Relaxed structures: Ta2Al3C4

A uniaxial stress strained Ta2Al3C4 along [1-100]. Positive strain is tensile. Indices refer to the conventional cell of the ordered crystal (P63/mmc). The atoms and the rest of the lattice relaxed, so that the only stress is the imposed one.

Ta2Al3C4 (P63/mmc), -1% uniaxial strain along [1-100], relaxed in r2SCAN (VASP):
{"group": "Cmcm", "cell": {"a": 3.293, "b": 5.628, "c": 21.545}, "sites": [["Al", "4c", 0, 0.3347, 0.25], ["Al", "8f", 0, 0.0005, 0.6562], ["C", "4a", 0, 0, 0], ["C", "4c", 0, 0.0007, 0.75], ["C", "8f", 0, 0.3341, 0.1244], ["Ta", "8f", 0, 0.3344, 0.5526]]}

Ta2Al3C4 (P63/mmc), -1% uniaxial strain along [1-100], relaxed in PBEsol (VASP):
{"group": "Cmcm", "cell": {"a": 3.286, "b": 5.616, "c": 21.503}, "sites": [["Al", "4c", 0, 0.3344, 0.25], ["Al", "8f", 0, 0.0009, 0.6556], ["C", "4a", 0, 0, 0], ["C", "4c", 0, 0.0011, 0.75], ["C", "8f", 0, 0.3337, 0.1231], ["Ta", "8f", 0, 0.3344, 0.5526]]}

Ta2Al3C4 (P63/mmc), +1% uniaxial strain along [1-100], relaxed in r2SCAN (VASP):
{"group": "Cmcm", "cell": {"a": 3.273, "b": 5.741, "c": 21.446}, "sites": [["Al", "4c", 0, 0.3319, 0.75], ["Al", "8f", 0, 0.0003, 0.656], ["C", "4a", 0, 0, 0], ["C", "4c", 0, 0.0004, 0.75], ["C", "8f", 0, 0.3325, 0.6245], ["Ta", "8f", 0, 0.3324, 0.0525]]}

Ta2Al3C4 (P63/mmc), +1% uniaxial strain along [1-100], relaxed in PBEsol (VASP):
{"group": "Cmcm", "cell": {"a": 3.266, "b": 5.729, "c": 21.399}, "sites": [["Al", "4c", 0, 0.3321, 0.75], ["Al", "8f", 0, 0.0006, 0.6554], ["C", "4a", 0, 0, 0], ["C", "4c", 0, 0.0008, 0.75], ["C", "8f", 0, 0.3327, 0.6233], ["Ta", "8f", 0, 0.3324, 0.0525]]}

Ta2Al3C4 (P63/mmc), +2% uniaxial strain along [1-100], relaxed in r2SCAN (VASP):
{"group": "Cmcm", "cell": {"a": 3.264, "b": 5.798, "c": 21.394}, "sites": [["Al", "4c", 0, 0.3301, 0.75], ["Al", "8f", 0, 0.0001, 0.6559], ["C", "4a", 0, 0, 0], ["C", "4c", 0, 0.0004, 0.75], ["C", "8f", 0, 0.3312, 0.6246], ["Ta", "8f", 0, 0.3315, 0.0524]]}

Ta2Al3C4 (P63/mmc), +2% uniaxial strain along [1-100], relaxed in PBEsol (VASP):
{"group": "Cmcm", "cell": {"a": 3.257, "b": 5.786, "c": 21.344}, "sites": [["Al", "4c", 0, 0.3307, 0.75], ["Al", "8f", 0, 0.0009, 0.6554], ["C", "4a", 0, 0, 0], ["C", "4c", 0, 0.0012, 0.75], ["C", "8f", 0, 0.3319, 0.6233], ["Ta", "8f", 0, 0.3316, 0.0524]]}

Ta2Al3C4 (P63/mmc), +2% uniaxial strain along [1-100], other dimensions held, relaxed in r2SCAN (VASP):
{"group": "Cmcm", "cell": {"a": 3.282, "b": 5.798, "c": 21.497}, "sites": [["Al", "4c", 0, 0.3306, 0.75], ["Al", "8f", 0, 0.0001, 0.1558], ["C", "4a", 0, 0, 0], ["C", "4c", 0, 0.0001, 0.75], ["C", "8f", 0, 0.3315, 0.6244], ["Ta", "8f", 0, 0.3319, 0.0523]]}

Ta2Al3C4 (P63/mmc), +2% uniaxial strain along [1-100], other dimensions held, relaxed in PBEsol (VASP):
{"group": "Cmcm", "cell": {"a": 3.275, "b": 5.786, "c": 21.452}, "sites": [["Al", "4c", 0, 0.3312, 0.75], ["Al", "8f", 0, 0.0005, 0.6552], ["C", "4a", 0, 0, 0], ["C", "4c", 0, 0.0008, 0.75], ["C", "8f", 0, 0.3321, 0.6231], ["Ta", "8f", 0, 0.332, 0.0523]]}
